Relaxed structures from a DFT study of B on O's site in ZrO2 (P21/c)

They can include metastable forms and reference structures, such as a clean host or a free molecule. Learned potentials proposed many of the starting structures, and made any amorphous part.

A periodic cell (BO95Zr48, charge +4, atomic moments summing to 0.5 μB), relaxed in r2SCAN:
144
Lattice="-4.2916 10.4506 -5.2504 -4.2916 -10.4506 -5.2504 -6.8758 0 10.5295" pbc="T T T"
Zr -7.725 0.139 -9.028
O -9.096 1.346 -7.951
O -8.754 -1.346 -7.76
O -6.887 -4.254 -7.076
Zr -10.355 -0.212 -6.767
O -6.925 0.595 -6.475
Zr -8.187 -2.843 -6.376
Zr -8.145 2.5 -6.344
O -6.364 3.46 -6.072
O -4.539 -9.189 -5.363
O -4.549 -3.935 -5.38
O -4.534 6.498 -5.372
O -9.66 1.289 -5.317
O -4.978 1.1 -5.182
O -9.245 -1.267 -5.148
B -6.466 0.667 -5.046
O -7.37 -3.328 -4.446
O -7.262 1.72 -4.413
Zr -5.607 -7.608 -4.153
Zr -5.568 -2.463 -4.205
Zr -10.832 -2.395 -4.154
O -6.659 -0.528 -4.237
Zr -5.661 8.046 -4.166
Zr -5.543 2.985 -4.064
Zr -8.529 -4.981 -3.727
Zr -3.373 -5.002 -3.737
Zr -8.718 0.186 -3.711
Zr -3.426 0.204 -3.672
Zr -8.571 5.464 -3.718
Zr -3.366 5.493 -3.729
O -6.784 -6.041 -3.481
O -11.969 -0.852 -3.426
O -6.821 4.377 -3.438
O -4.949 -3.86 -2.752
O -10.113 -3.85 -2.74
O -10.151 1.366 -2.717
O -4.979 1.433 -2.655
O -4.98 6.582 -2.739
O -4.637 -1.296 -2.563
O -4.496 -6.554 -2.517
O -9.628 -1.315 -2.538
O -9.632 3.884 -2.517
O -4.453 3.957 -2.486
O -7.789 0.812 -1.888
O -2.647 -4.351 -1.809
O -7.788 -4.337 -1.829
O -12.981 0.874 -1.774
O -2.666 0.871 -1.813
O -7.807 6.104 -1.807
Zr -6.078 -5.423 -1.536
Zr -11.249 -0.2 -1.498
Zr -6.085 5.029 -1.502
Zr -6.017 -0.103 -1.437
Zr -8.952 -2.803 -1.109
Zr -3.839 -2.819 -1.11
Zr -8.965 2.404 -1.099
Zr -3.8 2.443 -1.064
Zr -8.997 7.634 -1.107
O -7.196 -1.725 -0.936
O -7.24 -6.949 -0.817
O -12.43 -1.702 -0.775
O -2.114 -1.736 -0.834
O -7.22 3.462 -0.836
O -2.068 3.503 -0.819
O -7.249 8.715 -0.83
O -5.402 -3.958 -0.123
O -10.542 -3.936 -0.117
O -10.545 1.274 -0.083
O -5.377 1.286 -0.056
O -10.564 6.494 -0.11
O -5.382 6.503 -0.112
O -10.101 -6.488 0.128
O -4.887 -6.51 0.105
O -10.063 -1.255 0.077
O -4.899 -1.242 0.112
O -10.058 3.946 0.108
O -4.912 3.977 0.128
O -8.24 -8.697 0.829
O -13.353 -3.488 0.801
O -8.216 -3.454 0.8
O -3.095 -3.468 0.809
O -8.19 1.742 0.792
O -3.04 1.762 0.833
O -8.238 6.971 0.811
O -13.377 1.686 0.945
Zr -6.524 -7.599 1.106
Zr -11.616 -2.429 1.071
Zr -6.475 -2.391 1.08
Zr -11.655 2.831 1.109
Zr -6.477 2.863 1.125
Zr -9.396 -5.004 1.516
Zr -9.345 0.218 1.484
Zr -9.414 5.447 1.518
Zr -4.234 0.233 1.558
O -7.67 -6.082 1.813
O -7.63 -0.838 1.759
O -2.481 -0.836 1.81
O -12.83 4.355 1.827
O -7.669 4.37 1.806
O -12.875 -0.947 1.958
O -10.97 -3.898 2.51
O -5.841 -3.865 2.507
O -5.815 1.376 2.543
O -10.99 6.567 2.517
O -10.995 1.319 2.589
O -10.504 -6.588 2.745
O -10.417 -1.392 2.658
O -5.336 -1.328 2.736
O -10.501 3.878 2.734
O -5.323 3.925 2.745
O -8.652 -4.388 3.448
O -8.665 0.865 3.434
O -8.648 6.109 3.438
O -3.47 0.903 3.457
Zr -11.869 -0.263 3.61
Zr -6.913 -5.454 3.741
Zr -12.058 -5.439 3.728
Zr -6.909 -0.206 3.728
Zr -12.081 5.023 3.731
Zr -6.898 5.052 3.713
Zr -9.784 -2.861 4.134
Zr -9.746 2.469 4.128
Zr -9.845 7.612 4.142
Zr -9.854 -8.051 4.179
Zr -4.697 2.414 4.164
O -8.092 -1.743 4.418
O -8.079 3.476 4.409
O -8.115 -6.985 4.472
O -6.289 1.278 5.157
O -10.963 -1.284 5.261
O -10.917 -6.484 5.383
O -5.782 -1.256 5.37
O -10.915 3.956 5.377
O -10.948 9.184 5.375
O -9.25 1.761 6.036
O -9.093 -3.475 6.067
Zr -7.352 -2.39 6.355
Zr -7.366 2.824 6.376
Zr -5.135 0.225 6.785
O -8.593 -0.882 7.069
O -8.551 4.343 7.079
O -6.733 1.344 7.773
O -6.237 -1.34 7.993
Zr -7.799 -0.216 8.985

A periodic cell (BO47Zr24, charge -3), relaxed in r2SCAN:
72
Lattice="6.0144 -5.2253 -5.2696 6.0144 5.2253 -5.2696 3.4302 0 10.5104" pbc="T T T"
O 8.529 0.881 -7.105
Zr 10.242 -0.269 -6.717
Zr 7.36 -2.869 -6.445
Zr 7.343 2.403 -6.387
O 8.976 -1.704 -5.942
O 10.885 1.252 -5.36
O 11.425 -1.273 -5.159
O 6.215 3.925 -5.206
O 6.271 -1.288 -5.12
O 8.133 1.691 -4.535
Zr 4.7 -2.399 -4.119
Zr 9.83 2.836 -4.142
Zr 9.501 -2.683 -3.959
Zr 12.017 0.169 -3.767
Zr 6.97 -4.906 -3.673
Zr 6.925 0.257 -3.734
O 8.591 -0.891 -3.385
O 10.503 1.331 -2.761
O 5.364 1.382 -2.775
O 5.229 -3.903 -2.701
O 5.769 -1.259 -2.498
O 10.955 -1.339 -2.47
O 5.797 3.914 -2.512
B 8.109 -3.639 -2.281
O 2.638 1.053 -2.094
O 12.873 0.95 -1.89
O 7.747 1.042 -1.923
Zr 4.208 -0.171 -1.515
Zr 9.363 -0.232 -1.521
Zr 14.561 -0.204 -1.546
Zr 6.451 -2.805 -1.143
Zr 6.487 2.448 -1.1
O 3.01 -1.671 -0.799
O 8.172 3.645 -0.737
O 7.977 -1.348 -0.562
O 4.991 1.275 -0.16
O 10.095 1.265 -0.149
O 10.505 -1.303 0.105
O 5.299 -1.243 0.146
O 2.289 1.228 0.304
O 7.271 -3.593 0.72
O 7.366 1.662 0.717
O 12.444 1.659 0.765
Zr 8.93 -2.401 1.04
Zr 8.998 2.881 1.07
Zr 6.173 0.187 1.448
Zr 11.216 0.214 1.508
O 2.532 -1.04 1.903
O 12.861 -0.989 1.888
O 7.738 4.276 1.881
O 7.734 -1.04 1.973
O 9.637 -3.9 2.463
O 4.731 1.264 2.458
O 9.664 1.355 2.47
O 4.988 -1.362 2.732
O 10.103 -1.338 2.712
O 10.117 3.917 2.722
O 6.971 0.962 3.359
Zr 3.359 -0.123 3.622
Zr 8.564 -0.251 3.758
Zr 5.624 -2.826 4.137
Zr 5.678 2.38 4.108
O 7.325 -1.678 4.526
O 7.285 3.611 4.495
O 9.209 -3.894 5.12
O 4.152 1.268 5.147
O 9.226 1.266 5.119
O 4.582 -1.323 5.396
O 6.503 1.653 5.927
Zr 8.128 2.868 6.343
Zr 5.226 0.229 6.705
O 6.883 -0.946 7.101

A periodic cell (BO47Zr24, charge -1), relaxed in r2SCAN:
72
Lattice="6.0144 -5.2253 -5.2696 6.0144 5.2253 -5.2696 3.4302 0 10.5104" pbc="T T T"
O 8.575 0.92 -7.094
Zr 10.365 -0.132 -6.742
B 12.982 0.015 -6.636
Zr 7.37 -2.776 -6.397
Zr 7.38 2.4 -6.346
O 9.08 -1.699 -6.099
O 10.725 1.398 -5.335
O 6.251 -1.237 -5.171
O 11.324 -1.321 -5.128
O 6.186 3.948 -5.119
O 8.056 -3.394 -4.427
O 8.036 1.827 -4.384
Zr 9.815 -2.378 -4.161
Zr 9.829 2.86 -4.111
Zr 12.154 0.206 -3.918
Zr 6.907 0.242 -3.708
O 8.651 -0.805 -3.497
O 5.323 -3.793 -2.828
O 10.485 1.309 -2.749
O 5.397 1.554 -2.738
O 10.971 -1.365 -2.556
O 5.79 -1.283 -2.537
O 6.184 4.216 -2.246
O 12.833 0.852 -1.903
O 2.525 0.916 -1.823
O 7.597 0.736 -1.738
Zr 9.408 -0.239 -1.559
Zr 14.532 -0.209 -1.586
Zr 4.26 -0.181 -1.509
Zr 6.423 -2.886 -1.118
O 8.286 -1.912 -0.958
Zr 6.635 2.465 -1.046
O 8.617 3.031 -0.999
O 3.03 -1.655 -0.787
O 10.149 1.158 -0.082
O 4.926 1.279 -0.105
O 10.574 -1.318 0.092
O 5.379 -1.244 0.096
O 12.432 1.72 0.757
O 7.153 -3.322 0.864
O 7.231 1.827 0.86
Zr 8.959 -2.396 1.053
Zr 9.064 2.764 1.091
Zr 0.904 0.273 1.419
Zr 6.029 0.222 1.506
Zr 11.289 0.189 1.518
O 7.837 -0.784 1.708
O 7.883 4.368 1.697
O 13.083 -0.88 1.82
O 2.651 -0.741 1.791
O 9.628 -3.865 2.47
O 4.445 1.325 2.517
O 9.69 1.331 2.5
O 4.989 -1.366 2.714
O 10.134 -1.332 2.702
O 10.138 3.88 2.761
O 6.8 0.863 3.418
Zr 8.533 -0.214 3.677
Zr 3.286 -0.265 3.775
Zr 5.606 -2.871 4.102
Zr 5.554 2.365 4.093
O 7.321 3.462 4.348
O 7.361 -1.751 4.358
O 9.201 -3.935 5.055
O 3.99 1.234 5.139
O 9.186 1.258 5.105
O 4.594 -1.287 5.407
O 6.34 1.717 6.011
Zr 8.034 2.776 6.242
Zr 8.099 -2.34 6.307
Zr 5.162 0.205 6.781
O 6.927 -0.831 7.051

A periodic cell (BO47Zr24, charge +1), relaxed in r2SCAN:
72
Lattice="6.0144 -5.2253 -5.2696 6.0144 5.2253 -5.2696 3.4302 0 10.5104" pbc="T T T"
O 8.588 0.913 -7.104
Zr 10.344 -0.191 -6.771
Zr 7.374 -2.813 -6.403
B 13.216 -0.045 -6.364
Zr 7.376 2.382 -6.366
O 9.075 -1.719 -6.081
O 10.772 1.336 -5.346
O 6.265 -1.261 -5.163
O 6.252 3.959 -5.179
O 11.334 -1.359 -5.133
O 8.09 -3.492 -4.436
O 8.071 1.772 -4.439
Zr 9.845 2.829 -4.159
Zr 9.781 -2.361 -4.148
Zr 12.074 0.205 -3.833
Zr 6.907 0.234 -3.746
O 8.627 -0.84 -3.447
O 5.475 -3.905 -2.766
O 5.321 1.346 -2.754
O 10.502 1.341 -2.752
O 5.812 -1.362 -2.534
O 10.963 -1.326 -2.533
O 5.898 3.888 -2.525
O 2.533 0.887 -1.85
O 12.851 0.884 -1.896
O 7.696 0.968 -1.832
Zr 14.564 -0.2 -1.588
Zr 4.249 -0.266 -1.547
Zr 9.401 -0.206 -1.538
Zr 6.469 -2.919 -1.066
Zr 6.379 2.343 -1.119
O 8.259 -1.81 -0.892
O 3.033 -1.692 -0.777
O 7.912 4.029 -0.787
O 4.917 1.231 -0.137
O 10.058 1.305 -0.132
O 5.422 -1.289 0.084
O 10.574 -1.239 0.09
O 7.3 1.769 0.71
O 7.247 -3.436 0.834
O 12.444 1.702 0.75
Zr 9.005 -2.383 1.058
Zr 9.019 2.823 1.146
Zr 0.923 0.175 1.423
Zr 6.125 0.225 1.456
Zr 11.255 0.223 1.515
O 12.982 -0.876 1.823
O 7.837 -0.836 1.755
O 7.775 4.304 1.819
O 2.664 -0.828 1.85
O 9.655 -3.879 2.449
O 4.515 1.353 2.474
O 9.662 1.363 2.493
O 5.043 -1.352 2.695
O 10.129 -1.334 2.72
O 10.133 3.885 2.712
O 6.834 0.912 3.374
Zr 3.609 -0.147 3.641
Zr 8.548 -0.217 3.71
Zr 5.664 -2.875 4.126
Zr 5.664 2.444 4.122
O 7.352 -1.705 4.43
O 7.362 3.524 4.444
O 9.215 -3.942 5.081
O 4.09 1.291 5.097
O 9.205 1.269 5.114
O 4.451 -1.284 5.306
O 6.405 1.729 6.032
Zr 8.153 -2.393 6.331
Zr 8.107 2.839 6.334
Zr 5.218 0.224 6.762
O 6.899 -0.925 7.06

A periodic cell (BO47Zr24, charge +3), relaxed in r2SCAN:
72
Lattice="6.0144 -5.2253 -5.2696 6.0144 5.2253 -5.2696 3.4302 0 10.5104" pbc="T T T"
O 8.538 0.884 -7.108
Zr 10.252 -0.247 -6.831
Zr 7.326 -2.837 -6.372
Zr 7.334 2.372 -6.364
O 9.055 -1.751 -6.128
O 10.895 1.252 -5.402
O 6.241 -1.266 -5.154
O 11.396 -1.274 -5.208
O 6.225 3.937 -5.172
O 8.045 -3.465 -4.434
O 8.044 1.762 -4.417
Zr 9.78 -2.32 -4.229
Zr 9.798 2.8 -4.192
Zr 12.083 0.208 -3.778
Zr 6.883 0.199 -3.731
O 8.673 -0.781 -3.515
O 10.483 1.34 -2.753
O 5.505 -3.931 -2.714
O 5.302 1.328 -2.715
O 11.019 -1.302 -2.567
O 5.815 -1.369 -2.527
O 5.822 3.856 -2.547
O 12.842 0.888 -1.879
O 2.499 0.831 -1.781
O 7.614 0.752 -1.731
Zr 14.553 -0.223 -1.578
Zr 9.45 -0.14 -1.6
B 8.966 -3.4 -1.475
Zr 4.24 -0.227 -1.505
O 8.415 -2.111 -1.17
Zr 6.381 -2.826 -1.113
Zr 6.425 2.355 -1.09
O 3.049 -1.75 -0.794
O 8.164 3.429 -0.826
O 10.081 1.28 -0.127
O 4.869 1.236 -0.02
O 5.417 -1.309 0.066
O 10.45 -1.273 0.086
O 7.221 -3.438 0.754
O 12.428 1.71 0.781
O 7.202 1.757 0.841
Zr 8.955 2.802 1.114
Zr 8.985 -2.427 1.173
Zr 0.892 0.157 1.435
Zr 6.097 0.168 1.489
Zr 11.194 0.221 1.511
O 7.802 -0.841 1.68
O 12.916 -0.894 1.774
O 7.804 4.369 1.769
O 2.595 -0.876 1.861
O 9.653 -3.896 2.474
O 9.602 1.326 2.512
O 4.969 -1.355 2.687
O 10.062 -1.341 2.75
O 4.019 1.587 2.739
O 10.111 3.855 2.733
O 6.645 0.838 3.396
Zr 3.402 -0.451 3.748
Zr 8.514 -0.191 3.729
Zr 5.668 -2.856 4.156
Zr 5.652 2.471 4.158
O 7.36 -1.726 4.425
O 7.356 3.473 4.418
O 3.79 1.328 5.002
O 9.176 -3.969 5.106
O 9.148 1.256 5.137
O 4.537 -1.27 5.38
O 6.265 1.742 6.049
Zr 8.138 -2.421 6.336
Zr 8.086 2.812 6.363
Zr 5.246 0.141 6.835
O 6.937 -0.907 7.087

A periodic cell (BO47Zr24, charge +3), relaxed in r2SCAN:
72
Lattice="6.0144 -5.2253 -5.2696 6.0144 5.2253 -5.2696 3.4302 0 10.5104" pbc="T T T"
O 8.529 0.879 -7.067
Zr 10.209 -0.174 -6.747
Zr 7.336 -2.786 -6.401
Zr 7.331 2.403 -6.354
O 9.09 -1.74 -6.087
O 10.899 1.282 -5.376
O 6.256 -1.252 -5.158
O 11.385 -1.283 -5.134
O 6.231 3.963 -5.134
O 8.084 -3.428 -4.409
O 8.066 1.784 -4.425
Zr 9.811 2.82 -4.161
Zr 9.81 -2.34 -4.146
Zr 6.897 0.235 -3.738
Zr 12.069 0.218 -3.747
O 8.649 -0.806 -3.479
O 5.506 -3.835 -2.731
O 10.488 1.351 -2.744
O 5.315 1.45 -2.727
O 5.789 -1.275 -2.527
O 10.96 -1.327 -2.531
O 6.144 4.064 -2.277
O 12.831 0.877 -1.859
O 2.477 0.88 -1.817
O 7.652 0.879 -1.791
Zr 14.552 -0.2 -1.577
B 7.246 4.632 -1.598
Zr 4.178 -0.229 -1.542
Zr 9.403 -0.202 -1.539
Zr 6.423 -2.742 -1.075
Zr 6.379 2.241 -1.034
O 8.255 -1.851 -0.939
O 8.01 3.738 -0.861
O 3.048 -1.739 -0.8
O 4.877 1.211 -0.078
O 10.054 1.285 -0.115
O 5.41 -1.305 0.086
O 10.55 -1.257 0.093
O 7.255 -3.525 0.73
O 7.272 1.726 0.78
O 12.42 1.718 0.798
Zr 8.979 -2.413 1.062
Zr 9.001 2.811 1.153
Zr 0.914 0.267 1.375
Zr 6.095 0.195 1.522
Zr 11.235 0.21 1.508
O 7.803 -0.888 1.765
O 2.67 -0.798 1.825
O 13.092 -0.846 1.834
O 7.783 4.325 1.798
O 9.619 -3.875 2.468
O 4.475 1.357 2.515
O 9.655 1.352 2.501
O 5.006 -1.35 2.721
O 10.133 -1.331 2.714
O 10.117 3.882 2.729
O 6.796 0.866 3.418
Zr 3.605 -0.154 3.684
Zr 8.537 -0.225 3.714
Zr 5.62 2.431 4.117
Zr 5.649 -2.859 4.161
O 7.351 -1.727 4.439
O 7.352 3.481 4.397
O 9.198 -3.924 5.086
O 4.056 1.272 5.117
O 9.185 1.268 5.127
O 4.46 -1.289 5.329
O 6.34 1.75 6.044
Zr 8.124 -2.369 6.344
Zr 8.034 2.779 6.263
Zr 5.169 0.21 6.776
O 6.894 -0.871 7.056

A periodic cell (BO95Zr48, charge +5), relaxed in r2SCAN:
144
Lattice="-4.2916 10.4506 -5.2504 -4.2916 -10.4506 -5.2504 -6.8758 0 10.5295" pbc="T T T"
Zr -7.709 0.11 -9.099
O -8.938 1.291 -7.853
O -8.737 -1.356 -7.766
O -6.867 -4.199 -7.074
Zr -10.356 -0.217 -6.756
Zr -8.192 -2.837 -6.36
Zr -8.256 2.566 -6.291
O -6.399 3.308 -6.065
O -6.378 -6.93 -6.035
O -6.545 -1.113 -5.915
O -4.474 1.23 -5.393
O -4.531 6.474 -5.357
O -4.551 -9.196 -5.346
O -4.535 -3.952 -5.346
O -9.721 1.345 -5.254
O -9.231 -1.23 -5.106
O -7.191 1.051 -4.972
B -6.802 -0.262 -4.87
O -7.3 -3.399 -4.496
O -7.358 6.951 -4.417
Zr -5.626 -7.605 -4.156
Zr -5.518 2.829 -4.152
Zr -5.499 -2.55 -4.101
Zr -10.838 -2.401 -4.13
Zr -5.649 8.033 -4.146
Zr -3.336 -5.05 -3.708
Zr -8.533 -4.975 -3.734
Zr -3.342 0.212 -3.732
Zr -8.549 5.446 -3.69
Zr -3.37 5.472 -3.717
O -6.801 -0.809 -3.61
Zr -8.878 0.242 -3.589
O -6.809 -6.062 -3.454
O -6.866 4.18 -3.455
O -11.96 -0.851 -3.398
O -4.976 1.338 -2.778
O -4.922 -3.904 -2.717
O -10.103 -3.847 -2.729
O -4.971 6.555 -2.724
O -10.253 1.402 -2.648
O -4.539 -6.569 -2.504
O -4.559 -1.352 -2.52
O -9.673 -1.291 -2.466
O -9.65 3.899 -2.502
O -4.467 3.882 -2.528
O -7.759 1.009 -2.01
O -7.762 -4.266 -1.856
O -2.65 -4.425 -1.757
O -2.651 0.866 -1.825
O -7.76 6.096 -1.831
O -13.006 0.862 -1.745
Zr -6.117 -5.403 -1.517
Zr -6.037 -0.155 -1.501
Zr -6.061 4.978 -1.529
Zr -11.301 -0.198 -1.429
Zr -8.978 -2.8 -1.071
Zr -3.809 -2.834 -1.074
Zr -8.976 2.449 -1.073
Zr -3.791 2.406 -1.097
Zr -8.973 7.617 -1.099
O -7.265 -1.641 -0.86
O -7.262 -6.92 -0.787
O -2.1 -1.751 -0.81
O -7.249 3.523 -0.774
O -7.228 8.711 -0.813
O -12.466 -1.692 -0.712
O -5.396 -3.956 -0.101
O -10.563 -3.923 -0.088
O -10.518 1.278 -0.075
O -5.367 1.278 -0.126
O -10.541 6.49 -0.088
O -5.368 6.508 -0.12
O -10.059 -6.471 0.13
O -4.916 -6.495 0.123
O -10.096 -1.264 0.138
O -4.904 -1.258 0.112
O -10.062 3.949 0.136
O -4.898 3.974 0.108
O -8.257 -8.696 0.843
O -13.374 -3.475 0.836
O -8.203 -3.474 0.797
O -8.14 1.698 0.756
O -3.027 1.737 0.816
O -8.217 6.948 0.815
O -13.37 1.679 0.937
Zr -6.59 -7.572 1.138
Zr -11.639 -2.426 1.118
Zr -6.462 -2.392 1.103
Zr -11.636 2.807 1.117
Zr -6.454 2.86 1.117
Zr -9.412 -4.988 1.533
Zr -9.306 0.219 1.48
Zr -4.232 0.222 1.539
Zr -9.399 5.425 1.55
O -7.693 -6.059 1.847
O -7.623 -0.874 1.813
O -2.471 -0.844 1.83
O -7.676 4.327 1.848
O -12.828 4.307 1.873
O -12.832 -0.848 2.022
O -10.968 -3.878 2.548
O -5.82 -3.87 2.531
O -10.945 1.312 2.52
O -5.791 1.358 2.525
O -10.997 6.524 2.55
O -10.373 -1.393 2.732
O -5.308 -1.334 2.749
O -5.313 3.921 2.74
O -10.499 -6.565 2.772
O -10.495 3.856 2.766
O -10.505 9.083 2.75
O -8.647 0.856 3.442
O -3.429 0.932 3.441
O -8.63 6.12 3.448
O -8.64 -4.378 3.466
Zr -12.063 -5.43 3.742
Zr -11.706 -0.234 3.662
Zr -6.89 -0.221 3.747
Zr -6.9 5.026 3.738
Zr -6.912 -5.444 3.765
Zr -12.068 4.986 3.756
Zr -9.854 -8.041 4.19
Zr -9.749 -2.884 4.192
Zr -9.756 2.416 4.166
Zr -4.698 2.409 4.156
Zr -9.849 7.587 4.158
O -8.11 -6.983 4.484
O -8.076 -1.748 4.464
O -8.086 3.512 4.474
O -6.266 1.276 5.151
O -10.924 -6.498 5.407
O -10.924 -1.332 5.359
O -5.753 -1.271 5.379
O -10.951 3.945 5.399
O -10.949 9.159 5.359
O -9.067 -3.515 6.114
O -9.075 1.756 6.101
Zr -7.314 -2.414 6.378
Zr -7.332 2.842 6.389
Zr -5.135 0.216 6.795
O -8.544 -0.901 7.085
O -8.549 4.358 7.117
O -6.707 1.343 7.792
Zr -7.791 -0.227 8.98

A periodic cell (BO47Zr24, charge +5), relaxed in r2SCAN:
72
Lattice="6.0144 -5.2253 -5.2696 6.0144 5.2253 -5.2696 3.4302 0 10.5104" pbc="T T T"
O 8.529 0.857 -7.067
Zr 10.224 -0.256 -6.79
Zr 7.319 -2.749 -6.373
Zr 7.343 2.381 -6.381
O 9.104 -1.807 -5.974
O 10.789 1.244 -5.276
O 11.515 -1.246 -5.222
O 6.211 3.931 -5.182
O 6.282 -1.248 -5.146
O 8.031 1.769 -4.36
Zr 10.141 -2.437 -4.262
Zr 9.721 2.853 -4.093
O 7.978 -3.249 -3.836
Zr 6.796 0.273 -3.754
Zr 12.113 0.231 -3.741
O 8.557 -1.025 -3.415
B 8.048 -2.232 -2.902
O 5.326 1.348 -2.733
O 10.472 1.322 -2.703
O 5.51 -3.958 -2.596
O 10.985 -1.323 -2.598
O 5.851 3.879 -2.56
O 5.808 -1.356 -2.525
O 12.886 0.941 -1.909
O 7.671 0.754 -1.772
O 2.475 0.874 -1.676
Zr 14.555 -0.228 -1.555
Zr 9.499 -0.099 -1.552
O 8.13 -2.391 -1.545
Zr 4.187 -0.183 -1.517
Zr 6.585 2.396 -1.146
Zr 6.153 -2.759 -0.958
O 8.259 3.566 -0.853
O 3.057 -1.752 -0.745
O 4.971 1.277 -0.123
O 10.119 1.277 -0.108
O 10.338 -1.304 0.028
O 5.336 -1.253 0.144
O 7.269 -3.531 0.616
O 12.477 1.666 0.803
O 7.262 1.773 0.791
Zr 9.007 -2.518 1.137
Zr 8.995 2.842 1.108
Zr 0.793 0.068 1.475
Zr 6.149 0.218 1.522
Zr 11.2 0.202 1.519
O 7.809 -0.943 1.708
O 7.808 4.358 1.81
O 12.906 -0.92 1.858
O 2.598 -0.707 1.919
O 9.645 -3.88 2.527
O 4.533 1.331 2.514
O 9.645 1.325 2.495
O 10.13 -1.373 2.722
O 10.118 3.873 2.742
O 4.988 -1.372 2.753
O 6.827 0.859 3.427
Zr 8.551 -0.209 3.708
Zr 3.6 -0.274 3.771
Zr 5.629 2.396 4.15
Zr 5.701 -2.84 4.19
O 7.403 -1.736 4.478
O 7.282 3.543 4.464
O 9.171 1.271 5.125
O 9.308 -3.95 5.176
O 4.039 1.226 5.154
O 4.604 -1.286 5.385
O 6.329 1.74 6.077
Zr 8.045 2.806 6.343
Zr 8.121 -2.399 6.357
Zr 5.209 0.186 6.821
O 6.924 -0.88 7.113

A periodic cell (BO95Zr48, charge +5), relaxed in r2SCAN:
144
Lattice="-4.2916 10.4506 -5.2504 -4.2916 -10.4506 -5.2504 -6.8758 0 10.5295" pbc="T T T"
Zr -7.781 0.072 -9.032
O -9.067 1.292 -7.851
O -8.745 -1.331 -7.787
O -6.944 -4.329 -7.071
Zr -10.402 -0.245 -6.754
O -6.464 2.861 -6.79
Zr -8.112 -2.812 -6.341
Zr -8.446 2.48 -6.194
O -6.42 -1.562 -6.061
O -4.569 -3.919 -5.364
O -4.551 1.242 -5.365
O -4.513 6.504 -5.368
O -4.422 -9.165 -5.327
O -9.809 1.238 -5.281
O -4.287 3.939 -5.218
O -9.205 -1.263 -5.142
O -7.344 1.691 -4.615
O -7.35 -3.455 -4.454
O -7.378 6.974 -4.422
Zr -5.674 8.033 -4.155
Zr -5.641 -7.597 -4.15
Zr -10.782 -2.379 -4.129
Zr -5.656 -2.338 -4.149
Zr -5.604 2.73 -4.081
Zr -8.56 -4.984 -3.736
Zr -3.514 -4.923 -3.746
Zr -8.566 0.196 -3.701
Zr -3.359 0.211 -3.707
Zr -3.41 5.45 -3.723
Zr -8.546 5.451 -3.695
O -6.822 4.29 -3.556
O -6.807 -6.064 -3.449
O -6.82 -0.855 -3.416
O -11.981 -0.846 -3.395
O -10.13 -3.86 -2.723
O -4.986 -3.844 -2.728
O -4.95 1.348 -2.716
O -10.116 1.352 -2.699
O -4.977 6.576 -2.746
O -4.514 -6.562 -2.516
O -9.636 -1.318 -2.501
O -4.482 -1.331 -2.511
O -9.655 3.888 -2.507
O -4.477 3.875 -2.526
O -7.733 0.921 -1.861
O -2.675 -4.48 -1.755
O -7.822 -4.327 -1.803
O -2.623 0.877 -1.799
O -7.783 6.079 -1.813
O -12.985 0.895 -1.654
Zr -6.142 -5.393 -1.515
Zr -11.228 -0.197 -1.51
Zr -6.045 -0.231 -1.496
Zr -6.035 5.022 -1.532
Zr -8.993 -2.795 -1.073
Zr -3.834 -2.824 -1.086
Zr -8.894 2.414 -1.145
Zr -3.807 2.404 -1.073
Zr -8.981 7.619 -1.087
O -7.235 -6.982 -0.792
O -2.082 -1.778 -0.849
O -7.257 -1.713 -0.787
O -7.187 3.482 -0.843
O -2.061 3.482 -0.797
O -7.244 8.692 -0.809
O -12.42 -1.697 -0.742
O -12.376 3.441 -0.702
O -5.405 -3.963 -0.094
O -10.585 -3.909 -0.082
O -10.512 1.289 -0.106
O -5.366 1.267 -0.089
O -10.554 6.495 -0.072
O -5.393 6.504 -0.115
O -10.09 -6.466 0.122
O -4.97 -6.484 0.146
O -4.899 -1.284 0.123
O -10.087 -1.238 0.141
O -9.974 3.992 0.089
O -4.89 3.967 0.115
O -8.23 -3.477 0.839
O -3.019 1.728 0.839
O -8.216 1.769 0.817
O -8.221 6.998 0.838
O -8.291 -8.683 0.887
O -13.407 -3.421 0.884
Zr -11.343 2.796 1.011
Zr -11.658 -2.378 1.13
Zr -6.482 -2.405 1.118
Zr -6.461 2.84 1.115
Zr -6.592 -7.622 1.187
Zr -9.432 -4.976 1.533
Zr -9.323 0.206 1.534
Zr -4.26 0.216 1.54
O -13.499 1.991 1.458
Zr -9.34 5.473 1.541
O -7.643 -0.87 1.839
O -2.49 -0.85 1.808
O -7.649 4.369 1.816
O -7.725 -6.095 1.869
O -12.849 -0.696 1.923
O -12.933 4.211 1.865
B -13.428 3.01 2.383
O -10.992 -3.865 2.54
O -5.842 -3.889 2.547
O -10.938 1.337 2.523
O -5.825 1.35 2.533
O -11.011 6.54 2.552
O -10.514 3.899 2.697
O -10.526 -6.559 2.751
O -10.477 -1.363 2.768
O -5.327 -1.345 2.756
O -5.333 3.894 2.75
O -10.501 9.093 2.761
O -8.672 -4.388 3.486
O -8.66 0.855 3.485
O -3.496 0.884 3.463
O -8.657 6.115 3.467
Zr -12.102 -5.409 3.739
Zr -6.92 -5.424 3.741
Zr -6.903 5.027 3.743
Zr -12.005 5.139 3.724
Zr -11.874 -0.269 3.786
Zr -6.899 -0.216 3.763
Zr -9.878 -7.961 4.126
Zr -9.801 -2.866 4.187
Zr -9.819 2.4 4.16
Zr -4.704 2.405 4.166
Zr -9.805 7.639 4.176
O -8.142 3.52 4.448
O -8.094 -1.76 4.467
O -6.283 1.28 5.164
O -10.918 -6.454 5.392
O -10.883 -1.284 5.388
O -5.772 -1.258 5.39
O -10.966 9.178 5.36
O -9.072 -3.534 6.128
O -9.133 1.789 6.093
Zr -7.34 -2.389 6.364
Zr -7.369 2.842 6.358
Zr -5.146 0.215 6.818
O -8.515 -0.854 7.076
O -8.567 4.372 7.075
O -6.705 1.364 7.796
Zr -7.788 -0.212 8.986
